Relaxed structures: RbLiMgTe2

In RbLiMgTe2, every Mg atom was replaced by Ca, Cd or Hg. Each began in the structure of RbLiMgTe2, and the atoms and the lattice relaxed within its symmetry.

RbLiMgTe2 (I-4m2), relaxed in optPBE-vdW (VASP):
{"group": "I-4m2", "cell": {"a": 4.603, "c": 15.368}, "sites": [["Li", "2c", 0, 0.5, 0.25], ["Mg", "2d", 0, 0.5, 0.75], ["Rb", "2a", 0, 0, 0], ["Te", "4e", 0, 0, 0.3572]]}

RbLiMgTe2 (I-4m2), relaxed in SCAN (VASP):
{"group": "I-4m2", "cell": {"a": 4.581, "c": 15.297}, "sites": [["Li", "2c", 0, 0.5, 0.25], ["Mg", "2d", 0, 0.5, 0.75], ["Rb", "2a", 0, 0, 0], ["Te", "4e", 0, 0, 0.3562]]}

RbLiCaTe2 (I-4m2), relaxed in PBEsol (VASP):
{"group": "I-4m2", "cell": {"a": 4.821, "c": 15.289}, "sites": [["Ca", "2d", 0, 0.5, 0.75], ["Li", "2c", 0, 0.5, 0.25], ["Rb", "2a", 0, 0, 0], ["Te", "4e", 0, 0, 0.3625]]}

RbLiCaTe2 (I-4m2), relaxed in optPBE-vdW (VASP):
{"group": "I-4m2", "cell": {"a": 4.878, "c": 15.62}, "sites": [["Ca", "2d", 0, 0.5, 0.75], ["Li", "2c", 0, 0.5, 0.25], ["Rb", "2a", 0, 0, 0], ["Te", "4e", 0, 0, 0.3614]]}

RbLiCaTe2 (I-4m2), relaxed in SCAN (VASP):
{"group": "I-4m2", "cell": {"a": 4.875, "c": 15.594}, "sites": [["Ca", "2d", 0, 0.5, 0.75], ["Li", "2c", 0, 0.5, 0.25], ["Rb", "2a", 0, 0, 0], ["Te", "4e", 0, 0, 0.3603]]}

RbLiCdTe2 (I-4m2), relaxed in optPBE-vdW (VASP):
{"group": "I-4m2", "cell": {"a": 4.631, "c": 15.49}, "sites": [["Cd", "2d", 0, 0.5, 0.75], ["Li", "2c", 0, 0.5, 0.25], ["Rb", "2a", 0, 0, 0], ["Te", "4e", 0, 0, 0.3622]]}

RbLiCdTe2 (I-4m2), relaxed in SCAN (VASP):
{"group": "I-4m2", "cell": {"a": 4.587, "c": 15.404}, "sites": [["Cd", "2d", 0, 0.5, 0.75], ["Li", "2c", 0, 0.5, 0.25], ["Rb", "2a", 0, 0, 0], ["Te", "4e", 0, 0, 0.3601]]}

RbLiHgTe2 (I-4m2), relaxed in optPBE-vdW (VASP):
{"group": "I-4m2", "cell": {"a": 4.64, "c": 15.436}, "sites": [["Hg", "2d", 0, 0.5, 0.75], ["Li", "2c", 0, 0.5, 0.25], ["Rb", "2a", 0, 0, 0], ["Te", "4e", 0, 0, 0.3649]]}

RbLiHgTe2 (I-4m2), relaxed in SCAN (VASP):
{"group": "I-4m2", "cell": {"a": 4.566, "c": 15.288}, "sites": [["Hg", "2d", 0, 0.5, 0.75], ["Li", "2c", 0, 0.5, 0.25], ["Rb", "2a", 0, 0, 0], ["Te", "4e", 0, 0, 0.3621]]}

RbLiCdTe2 (I-4m2), held on the lattice of RbLiMgTe2, relaxed in r2SCAN (VASP):
{"group": "I-4m2", "cell": {"a": 4.591, "c": 15.319}, "sites": [["Cd", "2d", 0, 0.5, 0.75], ["Li", "2c", 0, 0.5, 0.25], ["Rb", "2a", 0, 0, 0], ["Te", "4e", 0, 0, 0.3609]]}

RbLiCdTe2 (I-4m2), held on the lattice of RbLiMgTe2, relaxed in PBEsol (VASP):
{"group": "I-4m2", "cell": {"a": 4.545, "c": 15.078}, "sites": [["Cd", "2d", 0, 0.5, 0.75], ["Li", "2c", 0, 0.5, 0.25], ["Rb", "2a", 0, 0, 0], ["Te", "4e", 0, 0, 0.3629]]}

RbLiCdTe2 (I-4m2), held on the lattice of RbLiMgTe2, relaxed in optPBE-vdW (VASP):
{"group": "I-4m2", "cell": {"a": 4.603, "c": 15.367}, "sites": [["Cd", "2d", 0, 0.5, 0.75], ["Li", "2c", 0, 0.5, 0.25], ["Rb", "2a", 0, 0, 0], ["Te", "4e", 0, 0, 0.3633]]}

RbLiCdTe2 (I-4m2), held on the lattice of RbLiMgTe2, relaxed in SCAN (VASP):
{"group": "I-4m2", "cell": {"a": 4.581, "c": 15.297}, "sites": [["Cd", "2d", 0, 0.5, 0.75], ["Li", "2c", 0, 0.5, 0.25], ["Rb", "2a", 0, 0, 0], ["Te", "4e", 0, 0, 0.3608]]}
